Relaxed structures: HfZrPtSe6

Biaxial strain was applied to HfZrPtSe6 in the (0001) plane. Positive strain is tensile. The atoms and the rest of the lattice relaxed, so that the only stress is the imposed one.

HfZrPtSe6 (P3m1), relaxed in LDA (VASP):
{"group": "P3m1", "cell": {"a": 3.691, "c": 16.966}, "sites": [["Hf", "1a", 0, 0, 0.3416], ["Pt", "1a", 0, 0, 0.6675], ["Se", "1b", "1/3", "2/3", 0.0847], ["Se", "1b", "1/3", "2/3", 0.4341], ["Se", "1b", "1/3", "2/3", 0.7434], ["Se", "1c", "2/3", "1/3", 0.2497], ["Se", "1c", "2/3", "1/3", 0.5915], ["Se", "1c", "2/3", "1/3", 0.8964], ["Zr", "1a", 0, 0, 0.9911]]}

HfZrPtSe6 (P3m1), relaxed in optPBE-vdW (VASP):
{"group": "P3m1", "cell": {"a": 3.787, "c": 18.347}, "sites": [["Hf", "1a", 0, 0, 0.3397], ["Pt", "1a", 0, 0, 0.6673], ["Se", "1b", "1/3", "2/3", 0.0805], ["Se", "1b", "1/3", "2/3", 0.4259], ["Se", "1b", "1/3", "2/3", 0.7391], ["Se", "1c", "2/3", "1/3", 0.2537], ["Se", "1c", "2/3", "1/3", 0.5954], ["Se", "1c", "2/3", "1/3", 0.9055], ["Zr", "1a", 0, 0, 0.993]]}

HfZrPtSe6 (P3m1), relaxed in sX-LDA (VASP):
{"group": "P3m1", "cell": {"a": 3.692, "c": 17.408}, "sites": [["Hf", "1a", 0, 0, 0.3413], ["Pt", "1a", 0, 0, 0.6668], ["Se", "1b", "1/3", "2/3", 0.0826], ["Se", "1b", "1/3", "2/3", 0.4294], ["Se", "1b", "1/3", "2/3", 0.7391], ["Se", "1c", "2/3", "1/3", 0.2534], ["Se", "1c", "2/3", "1/3", 0.5945], ["Se", "1c", "2/3", "1/3", 0.901], ["Zr", "1a", 0, 0, 0.9919]]}

HfZrPtSe6 (P3m1), relaxed in rev-vdW-DF2 (CP2K):
{"group": "P3m1", "cell": {"a": 3.761, "c": 17.863}, "sites": [["Hf", "1a", 0, 0, 0.3404], ["Pt", "1a", 0, 0, 0.667], ["Se", "1b", "1/3", "2/3", 0.0828], ["Se", "1b", "1/3", "2/3", 0.429], ["Se", "1b", "1/3", "2/3", 0.7411], ["Se", "1c", "2/3", "1/3", 0.2521], ["Se", "1c", "2/3", "1/3", 0.593], ["Se", "1c", "2/3", "1/3", 0.902], ["Zr", "1a", 0, 0, 0.9926]]}

HfZrPtSe6 (P3m1), -1% biaxial strain in the (0001) plane, relaxed in r2SCAN+rVV10 (our DFT code):
{"group": "P3m1", "cell": {"a": 3.708, "c": 17.999}, "sites": [["Hf", "1a", 0, 0, 0.3398], ["Pt", "1a", 0, 0, 0.6671], ["Se", "1b", "1/3", "2/3", 0.0822], ["Se", "1b", "1/3", "2/3", 0.4276], ["Se", "1b", "1/3", "2/3", 0.7399], ["Se", "1c", "2/3", "1/3", 0.2522], ["Se", "1c", "2/3", "1/3", 0.5943], ["Se", "1c", "2/3", "1/3", 0.9038], ["Zr", "1a", 0, 0, 0.9931]]}

HfZrPtSe6 (P3m1), -1% biaxial strain in the (0001) plane, relaxed in rVV10 (our DFT code):
{"group": "P3m1", "cell": {"a": 3.763, "c": 17.906}, "sites": [["Hf", "1a", 0, 0, 0.34], ["Pt", "1a", 0, 0, 0.6671], ["Se", "1b", "1/3", "2/3", 0.0836], ["Se", "1b", "1/3", "2/3", 0.4297], ["Se", "1b", "1/3", "2/3", 0.7423], ["Se", "1c", "2/3", "1/3", 0.2507], ["Se", "1c", "2/3", "1/3", 0.5919], ["Se", "1c", "2/3", "1/3", 0.9018], ["Zr", "1a", 0, 0, 0.9929]]}

HfZrPtSe6 (P3m1), -1% biaxial strain in the (0001) plane, relaxed in LDA (VASP):
{"group": "P3m1", "cell": {"a": 3.653, "c": 17.069}, "sites": [["Hf", "1a", 0, 0, 0.341], ["Pt", "1a", 0, 0, 0.6677], ["Se", "1b", "1/3", "2/3", 0.0855], ["Se", "1b", "1/3", "2/3", 0.434], ["Se", "1b", "1/3", "2/3", 0.7444], ["Se", "1c", "2/3", "1/3", 0.2487], ["Se", "1c", "2/3", "1/3", 0.5909], ["Se", "1c", "2/3", "1/3", 0.8964], ["Zr", "1a", 0, 0, 0.9914]]}

HfZrPtSe6 (P3m1), -1% biaxial strain in the (0001) plane, relaxed in optPBE-vdW (VASP):
{"group": "P3m1", "cell": {"a": 3.749, "c": 18.483}, "sites": [["Hf", "1a", 0, 0, 0.3393], ["Pt", "1a", 0, 0, 0.6673], ["Se", "1b", "1/3", "2/3", 0.0812], ["Se", "1b", "1/3", "2/3", 0.4257], ["Se", "1b", "1/3", "2/3", 0.7397], ["Se", "1c", "2/3", "1/3", 0.253], ["Se", "1c", "2/3", "1/3", 0.5948], ["Se", "1c", "2/3", "1/3", 0.9056], ["Zr", "1a", 0, 0, 0.9934]]}

HfZrPtSe6 (P3m1), -1% biaxial strain in the (0001) plane, relaxed in sX-LDA (VASP):
{"group": "P3m1", "cell": {"a": 3.655, "c": 17.532}, "sites": [["Hf", "1a", 0, 0, 0.3407], ["Pt", "1a", 0, 0, 0.6668], ["Se", "1b", "1/3", "2/3", 0.0834], ["Se", "1b", "1/3", "2/3", 0.4291], ["Se", "1b", "1/3", "2/3", 0.7398], ["Se", "1c", "2/3", "1/3", 0.2525], ["Se", "1c", "2/3", "1/3", 0.5939], ["Se", "1c", "2/3", "1/3", 0.9012], ["Zr", "1a", 0, 0, 0.9924]]}

HfZrPtSe6 (P3m1), -1% biaxial strain in the (0001) plane, relaxed in rev-vdW-DF2 (CP2K):
{"group": "P3m1", "cell": {"a": 3.724, "c": 18.002}, "sites": [["Hf", "1a", 0, 0, 0.34], ["Pt", "1a", 0, 0, 0.6671], ["Se", "1b", "1/3", "2/3", 0.0834], ["Se", "1b", "1/3", "2/3", 0.4287], ["Se", "1b", "1/3", "2/3", 0.7416], ["Se", "1c", "2/3", "1/3", 0.2514], ["Se", "1c", "2/3", "1/3", 0.5925], ["Se", "1c", "2/3", "1/3", 0.9023], ["Zr", "1a", 0, 0, 0.993]]}

HfZrPtSe6 (P3m1), -0.5% biaxial strain in the (0001) plane, relaxed in r2SCAN+rVV10 (our DFT code):
{"group": "P3m1", "cell": {"a": 3.726, "c": 17.934}, "sites": [["Hf", "1a", 0, 0, 0.3401], ["Pt", "1a", 0, 0, 0.6671], ["Se", "1b", "1/3", "2/3", 0.0819], ["Se", "1b", "1/3", "2/3", 0.4277], ["Se", "1b", "1/3", "2/3", 0.7396], ["Se", "1c", "2/3", "1/3", 0.2526], ["Se", "1c", "2/3", "1/3", 0.5946], ["Se", "1c", "2/3", "1/3", 0.9037], ["Zr", "1a", 0, 0, 0.9928]]}

HfZrPtSe6 (P3m1), -0.5% biaxial strain in the (0001) plane, relaxed in rVV10 (our DFT code):
{"group": "P3m1", "cell": {"a": 3.782, "c": 17.837}, "sites": [["Hf", "1a", 0, 0, 0.3402], ["Pt", "1a", 0, 0, 0.6671], ["Se", "1b", "1/3", "2/3", 0.0832], ["Se", "1b", "1/3", "2/3", 0.4298], ["Se", "1b", "1/3", "2/3", 0.742], ["Se", "1c", "2/3", "1/3", 0.251], ["Se", "1c", "2/3", "1/3", 0.5922], ["Se", "1c", "2/3", "1/3", 0.9017], ["Zr", "1a", 0, 0, 0.9926]]}

HfZrPtSe6 (P3m1), -0.5% biaxial strain in the (0001) plane, relaxed in LDA (VASP):
{"group": "P3m1", "cell": {"a": 3.672, "c": 17.017}, "sites": [["Hf", "1a", 0, 0, 0.3413], ["Pt", "1a", 0, 0, 0.6676], ["Se", "1b", "1/3", "2/3", 0.0851], ["Se", "1b", "1/3", "2/3", 0.4341], ["Se", "1b", "1/3", "2/3", 0.744], ["Se", "1c", "2/3", "1/3", 0.2492], ["Se", "1c", "2/3", "1/3", 0.5912], ["Se", "1c", "2/3", "1/3", 0.8963], ["Zr", "1a", 0, 0, 0.9912]]}

HfZrPtSe6 (P3m1), -0.5% biaxial strain in the (0001) plane, relaxed in optPBE-vdW (VASP):
{"group": "P3m1", "cell": {"a": 3.768, "c": 18.414}, "sites": [["Hf", "1a", 0, 0, 0.3395], ["Pt", "1a", 0, 0, 0.6673], ["Se", "1b", "1/3", "2/3", 0.0808], ["Se", "1b", "1/3", "2/3", 0.4258], ["Se", "1b", "1/3", "2/3", 0.7394], ["Se", "1c", "2/3", "1/3", 0.2534], ["Se", "1c", "2/3", "1/3", 0.5951], ["Se", "1c", "2/3", "1/3", 0.9055], ["Zr", "1a", 0, 0, 0.9932]]}

HfZrPtSe6 (P3m1), -0.5% biaxial strain in the (0001) plane, relaxed in sX-LDA (VASP):
{"group": "P3m1", "cell": {"a": 3.674, "c": 17.471}, "sites": [["Hf", "1a", 0, 0, 0.341], ["Pt", "1a", 0, 0, 0.6668], ["Se", "1b", "1/3", "2/3", 0.083], ["Se", "1b", "1/3", "2/3", 0.4292], ["Se", "1b", "1/3", "2/3", 0.7394], ["Se", "1c", "2/3", "1/3", 0.253], ["Se", "1c", "2/3", "1/3", 0.5942], ["Se", "1c", "2/3", "1/3", 0.9011], ["Zr", "1a", 0, 0, 0.9922]]}

HfZrPtSe6 (P3m1), -0.5% biaxial strain in the (0001) plane, relaxed in rev-vdW-DF2 (CP2K):
{"group": "P3m1", "cell": {"a": 3.742, "c": 17.932}, "sites": [["Hf", "1a", 0, 0, 0.3403], ["Pt", "1a", 0, 0, 0.667], ["Se", "1b", "1/3", "2/3", 0.083], ["Se", "1b", "1/3", "2/3", 0.429], ["Se", "1b", "1/3", "2/3", 0.7413], ["Se", "1c", "2/3", "1/3", 0.2519], ["Se", "1c", "2/3", "1/3", 0.5927], ["Se", "1c", "2/3", "1/3", 0.9021], ["Zr", "1a", 0, 0, 0.9927]]}

HfZrPtSe6 (P3m1), +0.5% biaxial strain in the (0001) plane, relaxed in r2SCAN+rVV10 (our DFT code):
{"group": "P3m1", "cell": {"a": 3.764, "c": 17.8}, "sites": [["Hf", "1a", 0, 0, 0.3405], ["Pt", "1a", 0, 0, 0.6671], ["Se", "1b", "1/3", "2/3", 0.0811], ["Se", "1b", "1/3", "2/3", 0.4279], ["Se", "1b", "1/3", "2/3", 0.7389], ["Se", "1c", "2/3", "1/3", 0.2533], ["Se", "1c", "2/3", "1/3", 0.5952], ["Se", "1c", "2/3", "1/3", 0.9035], ["Zr", "1a", 0, 0, 0.9924]]}

HfZrPtSe6 (P3m1), +0.5% biaxial strain in the (0001) plane, relaxed in rVV10 (our DFT code):
{"group": "P3m1", "cell": {"a": 3.82, "c": 17.7}, "sites": [["Hf", "1a", 0, 0, 0.3406], ["Pt", "1a", 0, 0, 0.6671], ["Se", "1b", "1/3", "2/3", 0.0826], ["Se", "1b", "1/3", "2/3", 0.43], ["Se", "1b", "1/3", "2/3", 0.7414], ["Se", "1c", "2/3", "1/3", 0.2516], ["Se", "1c", "2/3", "1/3", 0.5928], ["Se", "1c", "2/3", "1/3", 0.9016], ["Zr", "1a", 0, 0, 0.9923]]}

HfZrPtSe6 (P3m1), +0.5% biaxial strain in the (0001) plane, relaxed in LDA (VASP):
{"group": "P3m1", "cell": {"a": 3.709, "c": 16.914}, "sites": [["Hf", "1a", 0, 0, 0.3419], ["Pt", "1a", 0, 0, 0.6675], ["Se", "1b", "1/3", "2/3", 0.0842], ["Se", "1b", "1/3", "2/3", 0.4343], ["Se", "1b", "1/3", "2/3", 0.743], ["Se", "1c", "2/3", "1/3", 0.2502], ["Se", "1c", "2/3", "1/3", 0.5919], ["Se", "1c", "2/3", "1/3", 0.8963], ["Zr", "1a", 0, 0, 0.9908]]}

HfZrPtSe6 (P3m1), +0.5% biaxial strain in the (0001) plane, relaxed in optPBE-vdW (VASP):
{"group": "P3m1", "cell": {"a": 3.806, "c": 18.277}, "sites": [["Hf", "1a", 0, 0, 0.34], ["Pt", "1a", 0, 0, 0.6672], ["Se", "1b", "1/3", "2/3", 0.0801], ["Se", "1b", "1/3", "2/3", 0.426], ["Se", "1b", "1/3", "2/3", 0.7388], ["Se", "1c", "2/3", "1/3", 0.2541], ["Se", "1c", "2/3", "1/3", 0.5956], ["Se", "1c", "2/3", "1/3", 0.9054], ["Zr", "1a", 0, 0, 0.9928]]}

HfZrPtSe6 (P3m1), +0.5% biaxial strain in the (0001) plane, relaxed in sX-LDA (VASP):
{"group": "P3m1", "cell": {"a": 3.71, "c": 17.351}, "sites": [["Hf", "1a", 0, 0, 0.3416], ["Pt", "1a", 0, 0, 0.6668], ["Se", "1b", "1/3", "2/3", 0.0822], ["Se", "1b", "1/3", "2/3", 0.4295], ["Se", "1b", "1/3", "2/3", 0.7387], ["Se", "1c", "2/3", "1/3", 0.2539], ["Se", "1c", "2/3", "1/3", 0.5948], ["Se", "1c", "2/3", "1/3", 0.9009], ["Zr", "1a", 0, 0, 0.9917]]}

HfZrPtSe6 (P3m1), +0.5% biaxial strain in the (0001) plane, relaxed in rev-vdW-DF2 (CP2K):
{"group": "P3m1", "cell": {"a": 3.78, "c": 17.796}, "sites": [["Hf", "1a", 0, 0, 0.3404], ["Pt", "1a", 0, 0, 0.6672], ["Se", "1b", "1/3", "2/3", 0.0825], ["Se", "1b", "1/3", "2/3", 0.4289], ["Se", "1b", "1/3", "2/3", 0.7409], ["Se", "1c", "2/3", "1/3", 0.2523], ["Se", "1c", "2/3", "1/3", 0.5934], ["Se", "1c", "2/3", "1/3", 0.902], ["Zr", "1a", 0, 0, 0.9924]]}

HfZrPtSe6 (P3m1), +1% biaxial strain in the (0001) plane, relaxed in r2SCAN+rVV10 (our DFT code):
{"group": "P3m1", "cell": {"a": 3.782, "c": 17.734}, "sites": [["Hf", "1a", 0, 0, 0.3408], ["Pt", "1a", 0, 0, 0.6671], ["Se", "1b", "1/3", "2/3", 0.0808], ["Se", "1b", "1/3", "2/3", 0.4281], ["Se", "1b", "1/3", "2/3", 0.7386], ["Se", "1c", "2/3", "1/3", 0.2537], ["Se", "1c", "2/3", "1/3", 0.5954], ["Se", "1c", "2/3", "1/3", 0.9034], ["Zr", "1a", 0, 0, 0.9922]]}

HfZrPtSe6 (P3m1), +1% biaxial strain in the (0001) plane, relaxed in rVV10 (our DFT code):
{"group": "P3m1", "cell": {"a": 3.839, "c": 17.63}, "sites": [["Hf", "1a", 0, 0, 0.3408], ["Pt", "1a", 0, 0, 0.6671], ["Se", "1b", "1/3", "2/3", 0.0823], ["Se", "1b", "1/3", "2/3", 0.43], ["Se", "1b", "1/3", "2/3", 0.7411], ["Se", "1c", "2/3", "1/3", 0.2519], ["Se", "1c", "2/3", "1/3", 0.593], ["Se", "1c", "2/3", "1/3", 0.9016], ["Zr", "1a", 0, 0, 0.9922]]}

HfZrPtSe6 (P3m1), +1% biaxial strain in the (0001) plane, relaxed in LDA (VASP):
{"group": "P3m1", "cell": {"a": 3.727, "c": 16.862}, "sites": [["Hf", "1a", 0, 0, 0.3421], ["Pt", "1a", 0, 0, 0.6675], ["Se", "1b", "1/3", "2/3", 0.0837], ["Se", "1b", "1/3", "2/3", 0.4343], ["Se", "1b", "1/3", "2/3", 0.7427], ["Se", "1c", "2/3", "1/3", 0.2507], ["Se", "1c", "2/3", "1/3", 0.5923], ["Se", "1c", "2/3", "1/3", 0.8963], ["Zr", "1a", 0, 0, 0.9905]]}

HfZrPtSe6 (P3m1), +1% biaxial strain in the (0001) plane, relaxed in optPBE-vdW (VASP):
{"group": "P3m1", "cell": {"a": 3.825, "c": 18.208}, "sites": [["Hf", "1a", 0, 0, 0.3402], ["Pt", "1a", 0, 0, 0.6672], ["Se", "1b", "1/3", "2/3", 0.0798], ["Se", "1b", "1/3", "2/3", 0.4261], ["Se", "1b", "1/3", "2/3", 0.7385], ["Se", "1c", "2/3", "1/3", 0.2544], ["Se", "1c", "2/3", "1/3", 0.5959], ["Se", "1c", "2/3", "1/3", 0.9053], ["Zr", "1a", 0, 0, 0.9926]]}

HfZrPtSe6 (P3m1), +1% biaxial strain in the (0001) plane, relaxed in sX-LDA (VASP):
{"group": "P3m1", "cell": {"a": 3.729, "c": 17.32}, "sites": [["Hf", "1a", 0, 0, 0.3418], ["Pt", "1a", 0, 0, 0.6667], ["Se", "1b", "1/3", "2/3", 0.0816], ["Se", "1b", "1/3", "2/3", 0.4294], ["Se", "1b", "1/3", "2/3", 0.7383], ["Se", "1c", "2/3", "1/3", 0.2544], ["Se", "1c", "2/3", "1/3", 0.5952], ["Se", "1c", "2/3", "1/3", 0.901], ["Zr", "1a", 0, 0, 0.9915]]}

HfZrPtSe6 (P3m1), +1% biaxial strain in the (0001) plane, relaxed in rev-vdW-DF2 (CP2K):
{"group": "P3m1", "cell": {"a": 3.799, "c": 17.729}, "sites": [["Hf", "1a", 0, 0, 0.3404], ["Pt", "1a", 0, 0, 0.6672], ["Se", "1b", "1/3", "2/3", 0.0823], ["Se", "1b", "1/3", "2/3", 0.4288], ["Se", "1b", "1/3", "2/3", 0.7407], ["Se", "1c", "2/3", "1/3", 0.2524], ["Se", "1c", "2/3", "1/3", 0.5937], ["Se", "1c", "2/3", "1/3", 0.9021], ["Zr", "1a", 0, 0, 0.9924]]}

HfZrPtSe6 (P3m1), +1% biaxial strain in the (0001) plane, other dimensions held, relaxed in r2SCAN+rVV10 (our DFT code):
{"group": "P3m1", "cell": {"a": 3.782, "c": 17.869}, "sites": [["Hf", "1a", 0, 0, 0.3407], ["Pt", "1a", 0, 0, 0.6671], ["Se", "1b", "1/3", "2/3", 0.0802], ["Se", "1b", "1/3", "2/3", 0.4274], ["Se", "1b", "1/3", "2/3", 0.7382], ["Se", "1c", "2/3", "1/3", 0.2541], ["Se", "1c", "2/3", "1/3", 0.5959], ["Se", "1c", "2/3", "1/3", 0.9041], ["Zr", "1a", 0, 0, 0.9922]]}

HfZrPtSe6 (P3m1), +1% biaxial strain in the (0001) plane, other dimensions held, relaxed in rVV10 (our DFT code):
{"group": "P3m1", "cell": {"a": 3.839, "c": 17.767}, "sites": [["Hf", "1a", 0, 0, 0.3408], ["Pt", "1a", 0, 0, 0.6671], ["Se", "1b", "1/3", "2/3", 0.0816], ["Se", "1b", "1/3", "2/3", 0.4294], ["Se", "1b", "1/3", "2/3", 0.7408], ["Se", "1c", "2/3", "1/3", 0.2526], ["Se", "1c", "2/3", "1/3", 0.5935], ["Se", "1c", "2/3", "1/3", 0.9021], ["Zr", "1a", 0, 0, 0.992]]}

HfZrPtSe6 (P3m1), +1% biaxial strain in the (0001) plane, other dimensions held, relaxed in LDA (VASP):
{"group": "P3m1", "cell": {"a": 3.727, "c": 16.967}, "sites": [["Hf", "1a", 0, 0, 0.342], ["Pt", "1a", 0, 0, 0.6675], ["Se", "1b", "1/3", "2/3", 0.0832], ["Se", "1b", "1/3", "2/3", 0.4337], ["Se", "1b", "1/3", "2/3", 0.7423], ["Se", "1c", "2/3", "1/3", 0.2511], ["Se", "1c", "2/3", "1/3", 0.5927], ["Se", "1c", "2/3", "1/3", 0.8968], ["Zr", "1a", 0, 0, 0.9905]]}

HfZrPtSe6 (P3m1), +1% biaxial strain in the (0001) plane, other dimensions held, relaxed in optPBE-vdW (VASP):
{"group": "P3m1", "cell": {"a": 3.825, "c": 18.347}, "sites": [["Hf", "1a", 0, 0, 0.3401], ["Pt", "1a", 0, 0, 0.6673], ["Se", "1b", "1/3", "2/3", 0.0792], ["Se", "1b", "1/3", "2/3", 0.4254], ["Se", "1b", "1/3", "2/3", 0.7381], ["Se", "1c", "2/3", "1/3", 0.2549], ["Se", "1c", "2/3", "1/3", 0.5964], ["Se", "1c", "2/3", "1/3", 0.9059], ["Zr", "1a", 0, 0, 0.9926]]}

HfZrPtSe6 (P3m1), +1% biaxial strain in the (0001) plane, other dimensions held, relaxed in sX-LDA (VASP):
{"group": "P3m1", "cell": {"a": 3.729, "c": 17.408}, "sites": [["Hf", "1a", 0, 0, 0.3416], ["Pt", "1a", 0, 0, 0.6668], ["Se", "1b", "1/3", "2/3", 0.0814], ["Se", "1b", "1/3", "2/3", 0.4288], ["Se", "1b", "1/3", "2/3", 0.738], ["Se", "1c", "2/3", "1/3", 0.2546], ["Se", "1c", "2/3", "1/3", 0.5956], ["Se", "1c", "2/3", "1/3", 0.9016], ["Zr", "1a", 0, 0, 0.9916]]}

HfZrPtSe6 (P3m1), +1% biaxial strain in the (0001) plane, other dimensions held, relaxed in rev-vdW-DF2 (CP2K):
{"group": "P3m1", "cell": {"a": 3.799, "c": 17.863}, "sites": [["Hf", "1a", 0, 0, 0.3404], ["Pt", "1a", 0, 0, 0.6672], ["Se", "1b", "1/3", "2/3", 0.0818], ["Se", "1b", "1/3", "2/3", 0.4282], ["Se", "1b", "1/3", "2/3", 0.7401], ["Se", "1c", "2/3", "1/3", 0.253], ["Se", "1c", "2/3", "1/3", 0.5942], ["Se", "1c", "2/3", "1/3", 0.9028], ["Zr", "1a", 0, 0, 0.9924]]}
